Crystal record: PtRh3Cu2Al10 (Amm2)

PtRh3Cu2Al10 was modelled from Ag2CuAl5 (Cmmm; itself made from Al by substitution) by replacing 25% of the Ag by Pt in an ordered pattern, then replacing Ag by Rh.

Method
The geometry is from r2SCAN (VASP, 500 eV cutoff) under symmetry constraints. Values from PBEsol (GPAW) and the machine-learned potential PET-MAD-S 1.6 follow a separate relaxation.

Computing times, on virtual CPUs of a shared Intel Xeon server
Method | k-points | One run
r2SCAN (VASP) | 6×6×6 | not given
PBEsol (GPAW) | 6×6×6 | 2.2 min on 8 CPUs
PET-MAD-S 1.6 | n/a | under 1 s on 1 CPU
One run is the wall time to compute the 16-atom cell from scratch, at fixed geometry with those k-points, plus any analysis of its bands, orbitals and charges, which differs between methods.

The cell's proportions changed by 72% as it relaxed. The density of states is a broadened average over interpolated bands, and can be 20% or more from the value at the Fermi level itself.

Structure
data_PtRh3Cu2Al10
_symmetry_space_group_name_H-M 'Amm2'
_symmetry_Int_Tables_number 38
_cell_length_a 5.877
_cell_length_b 6.812
_cell_length_c 11.113
_cell_angle_alpha 90
_cell_angle_beta 90
_cell_angle_gamma 90
loop_
_atom_site_label
_atom_site_fract_x
_atom_site_fract_y
_atom_site_fract_z
Al1 0.2528 0.2199 0.128
Al2 0 0 0.4985
Al3 0.5 0 0.5014
Al4 0.2516 0.2733 0.3724
Cu1 0 0 0.0012
Cu2 0.5 0 0.997
Pt1 0 0 0.7311
Rh1 0.5 0 0.7317
Rh2 0 0 0.2683
Rh3 0.5 0 0.2691

Properties
Property | r2SCAN | PBEsol | PET-MAD-S 1.6
Formation energy (eV/atom) | −0.641 | −0.586 | −0.629
Volume per atom (Å³) | 13.90 | 13.99 | 13.88
Density of states within 0.4 eV of E_F (states/eV per atom) | 0.26 | 0.29 | n/a

It has no band gap in r2SCAN.

Stability
At 0 K, PET-MAD-S 1.6 finds it unstable, with imaginary vibration at the zone centre (down to 57i cm⁻¹).